Relaxed structures: SrMg2In9

In SrMg2In9, one Mg atom in 8 was replaced by Li or Au. All runs used one cell of 48 atoms, in which the atoms and the lattice relaxed.

SrMg2In9 (P4/mmm), relaxed in r2SCAN (doubtful: the k-mesh, or the interpolation on it, may be too coarse):
{"group": "P4/mmm", "cell": {"a": 4.757, "c": 13.541}, "sites": [["In", "1c", 0.5, 0.5, 0], ["In", "2e", 0, 0.5, 0.5], ["In", "2h", 0.5, 0.5, 0.3383], ["In", "4i", 0, 0.5, 0.1813], ["Mg", "2g", 0, 0, 0.336], ["Sr", "1a", 0, 0, 0]]}

SrMg2In9 (P4/mmm), relaxed in PBEsol (doubtful: the k-mesh, or the interpolation on it, may be too coarse):
{"group": "P4/mmm", "cell": {"a": 4.734, "c": 13.344}, "sites": [["In", "1c", 0.5, 0.5, 0], ["In", "2e", 0, 0.5, 0.5], ["In", "2h", 0.5, 0.5, 0.3383], ["In", "4i", 0, 0.5, 0.1798], ["Mg", "2g", 0, 0, 0.3356], ["Sr", "1a", 0, 0, 0]]}

SrMg2In9 (P4/mmm), relaxed in HSE06 (doubtful: the k-mesh, or the interpolation on it, may be too coarse):
{"group": "P4/mmm", "cell": {"a": 4.795, "c": 13.525}, "sites": [["In", "1c", 0.5, 0.5, 0], ["In", "2e", 0, 0.5, 0.5], ["In", "2h", 0.5, 0.5, 0.3385], ["In", "4i", 0, 0.5, 0.181], ["Mg", "2g", 0, 0, 0.3354], ["Sr", "1a", 0, 0, 0]]}

Li substituting for Mg in SrMg2In9 (P4/mmm), 1 in 8, relaxed in r2SCAN (doubtful: the k-mesh, or the interpolation on it, may be too coarse):
{"group": "I4mm", "cell": {"a": 9.515, "c": 26.995}, "sites": [["In", "8c", 0.248, 0.248, 0.1695], ["In", "8c", 0.2488, 0.2488, 0.8305], ["In", "8c", 0.2499, 0.2499, 0.0005], ["In", "8d", 0, 0.2458, 0.0913], ["In", "8d", 0, 0.2488, 0.591], ["In", "8d", 0, 0.249, 0.25], ["In", "8d", 0, 0.2504, 0.7493], ["In", "8d", 0, 0.2508, 0.9095], ["In", "8d", 0, 0.2513, 0.409], ["Li", "2a", 0, 0, 0.1683], ["Mg", "2a", 0, 0, 0.3317], ["Mg", "2a", 0, 0, 0.6684], ["Mg", "2a", 0, 0, 0.8315], ["Mg", "4b", 0, 0.5, 0.1673], ["Mg", "4b", 0, 0.5, 0.3308], ["Sr", "2a", 0, 0, 0.4995], ["Sr", "2a", 0, 0, 0.9997], ["Sr", "4b", 0, 0.5, 0.001]]}

Li substituting for Mg in SrMg2In9 (P4/mmm), 1 in 8, relaxed in PBEsol (doubtful: the k-mesh, or the interpolation on it, may be too coarse):
{"group": "I4mm", "cell": {"a": 9.454, "c": 26.65}, "sites": [["In", "8c", 0.2479, 0.2479, 0.1693], ["In", "8c", 0.249, 0.249, 0.8306], ["In", "8c", 0.2499, 0.2499, 0.0005], ["In", "8d", 0, 0.2455, 0.0906], ["In", "8d", 0, 0.2482, 0.2498], ["In", "8d", 0, 0.2489, 0.5903], ["In", "8d", 0, 0.2506, 0.7493], ["In", "8d", 0, 0.251, 0.9102], ["In", "8d", 0, 0.2513, 0.4099], ["Li", "2a", 0, 0, 0.1681], ["Mg", "2a", 0, 0, 0.3323], ["Mg", "2a", 0, 0, 0.6683], ["Mg", "2a", 0, 0, 0.8318], ["Mg", "4b", 0, 0.5, 0.1671], ["Mg", "4b", 0, 0.5, 0.3309], ["Sr", "2a", 0, 0, 0.4996], ["Sr", "2a", 0, 0, 0.9996], ["Sr", "4b", 0, 0.5, 0.0011]]}

Li substituting for Mg in SrMg2In9 (P4/mmm), 1 in 8, relaxed in HSE06 (doubtful: the k-mesh, or the interpolation on it, may be too coarse):
{"group": "I4mm", "cell": {"a": 9.579, "c": 27.0}, "sites": [["In", "8c", 0.248, 0.248, 0.1694], ["In", "8c", 0.2486, 0.2486, 0.8304], ["In", "8c", 0.2499, 0.2499, 0.0006], ["In", "8d", 0, 0.2452, 0.0913], ["In", "8d", 0, 0.2486, 0.5909], ["In", "8d", 0, 0.2488, 0.25], ["In", "8d", 0, 0.2507, 0.7492], ["In", "8d", 0, 0.2509, 0.9096], ["In", "8d", 0, 0.2513, 0.4092], ["Li", "2a", 0, 0, 0.1685], ["Mg", "2a", 0, 0, 0.3321], ["Mg", "2a", 0, 0, 0.6683], ["Mg", "2a", 0, 0, 0.8317], ["Mg", "4b", 0, 0.5, 0.1669], ["Mg", "4b", 0, 0.5, 0.331], ["Sr", "2a", 0, 0, 0.4994], ["Sr", "2a", 0, 0, 0.9996], ["Sr", "4b", 0, 0.5, 0.0011]]}

Au substituting for Mg in SrMg2In9 (P4/mmm), 1 in 8, relaxed in r2SCAN (doubtful: the k-mesh, or the interpolation on it, may be too coarse):
{"group": "I4mm", "cell": {"a": 9.535, "c": 27.111}, "sites": [["Au", "2a", 0, 0, 0.124], ["In", "8c", 0.2458, 0.2458, 0.1706], ["In", "8c", 0.2469, 0.2469, 0.8315], ["In", "8c", 0.25, 0.25, 0.0011], ["In", "8d", 0, 0.2421, 0.2505], ["In", "8d", 0, 0.246, 0.9106], ["In", "8d", 0, 0.2472, 0.7513], ["In", "8d", 0, 0.2479, 0.5916], ["In", "8d", 0, 0.2521, 0.4084], ["In", "8d", 0, 0.2749, 0.0914], ["Mg", "2a", 0, 0, 0.3333], ["Mg", "2a", 0, 0, 0.6695], ["Mg", "2a", 0, 0, 0.8328], ["Mg", "4b", 0, 0.5, 0.1753], ["Mg", "4b", 0, 0.5, 0.3306], ["Sr", "2a", 0, 0, 0.0059], ["Sr", "2a", 0, 0, 0.4985], ["Sr", "4b", 0, 0.5, 0.4979]]}

Au substituting for Mg in SrMg2In9 (P4/mmm), 1 in 8, relaxed in PBEsol (doubtful: the k-mesh, or the interpolation on it, may be too coarse):
{"group": "I4mm", "cell": {"a": 9.476, "c": 26.677}, "sites": [["Au", "2a", 0, 0, 0.1316], ["In", "8c", 0.2451, 0.2451, 0.1701], ["In", "8c", 0.2475, 0.2475, 0.8314], ["In", "8c", 0.2499, 0.2499, 0.0008], ["In", "8d", 0, 0.2413, 0.2498], ["In", "8d", 0, 0.2458, 0.9114], ["In", "8d", 0, 0.2478, 0.591], ["In", "8d", 0, 0.2485, 0.7509], ["In", "8d", 0, 0.2519, 0.4094], ["In", "8d", 0, 0.2698, 0.0904], ["Mg", "2a", 0, 0, 0.3336], ["Mg", "2a", 0, 0, 0.6697], ["Mg", "2a", 0, 0, 0.8326], ["Mg", "4b", 0, 0.5, 0.1735], ["Mg", "4b", 0, 0.5, 0.331], ["Sr", "2a", 0, 0, 0.0061], ["Sr", "2a", 0, 0, 0.499], ["Sr", "4b", 0, 0.5, 0.4986]]}

Au substituting for Mg in SrMg2In9 (P4/mmm), 1 in 8, relaxed in HSE06 (doubtful: the k-mesh, or the interpolation on it, may be too coarse):
{"group": "I4mm", "cell": {"a": 9.597, "c": 27.1}, "sites": [["Au", "2a", 0, 0, 0.1277], ["In", "8c", 0.2453, 0.2453, 0.1703], ["In", "8c", 0.2466, 0.2466, 0.8314], ["In", "8c", 0.25, 0.25, 0.0011], ["In", "8d", 0, 0.2424, 0.2505], ["In", "8d", 0, 0.2458, 0.9109], ["In", "8d", 0, 0.2481, 0.5915], ["In", "8d", 0, 0.2481, 0.7511], ["In", "8d", 0, 0.252, 0.4086], ["In", "8d", 0, 0.2718, 0.091], ["Mg", "2a", 0, 0, 0.3335], ["Mg", "2a", 0, 0, 0.6695], ["Mg", "2a", 0, 0, 0.8328], ["Mg", "4b", 0, 0.5, 0.1741], ["Mg", "4b", 0, 0.5, 0.331], ["Sr", "2a", 0, 0, 0.006], ["Sr", "2a", 0, 0, 0.4987], ["Sr", "4b", 0, 0.5, 0.4982]]}
